Computed properties of FeTaS2Se2 (P-6m2)

The starting structure is that of MoS2 (P6_3/mmc), with half of the S replaced by Se and Mo replaced by equal parts of Fe and Ta in one ordered arrangement.

Method
Our DFT code relaxed the cell in rVV10, with our DFT code's soft PAW datasets, plane waves to 420 eV, Gaussian smearing of 0.1 eV. That geometry also served for LAK (VASP).

Computing times, on virtual CPUs of a shared Intel Xeon (Granite Rapids) server
Method | k-points | One run
rVV10 (our DFT code) | 12×12×3 | 2.2 min on 1 CPU
LAK (VASP) | 12×12×3 | not given
One run is the wall time to compute the 6-atom cell from scratch, at fixed geometry with those k-points, plus any analysis of its bands, orbitals and charges, which differs between methods.

The density of states is a broadened average over interpolated bands, and can be 20% or more from the value at the Fermi level itself. The formation energy's elemental references include the S8 molecule. Bulk FeTaS2Se2 was computed with parallel spins. At its relaxed geometry under PBE+D3(BJ), the lower of two antiparallel starts ends within 15 meV per magnetic atom, so the true order is left open. The geometry comes from the rVV10 functional, which tends to make lattice constants too large, by up to about 3%.

Structure
The crystal is hexagonal (P-6m2). Its primitive cell in POSCAR format:
FeTaS2Se2
1.0
3.3546 0 0
-1.6773 2.9051 0
0 0 12.1855
S Fe Se Ta
2 1 2 1
Direct
0.6667 0.3333 0.3707
0.6667 0.3333 0.6293
0.6667 0.3333 0
0.3333 0.6667 0.1218
0.3333 0.6667 0.8782
0.3333 0.6667 0.5

Properties
Property | rVV10 | LAK
Formation energy (eV/atom) | −0.666 | n/a
Spin moment per atom (μB) | 0.26 | 0.38
Volume per atom (Å³) | 19.79 | n/a
Density of states at E_F (states/eV per atom) | 0.66 | 0.65

It has no band gap in rVV10, and the states at the Fermi level are mainly Ta d and Fe d. Local-orbital PBE in the program CP2K has no result, as it didn't converge within the allowed steps.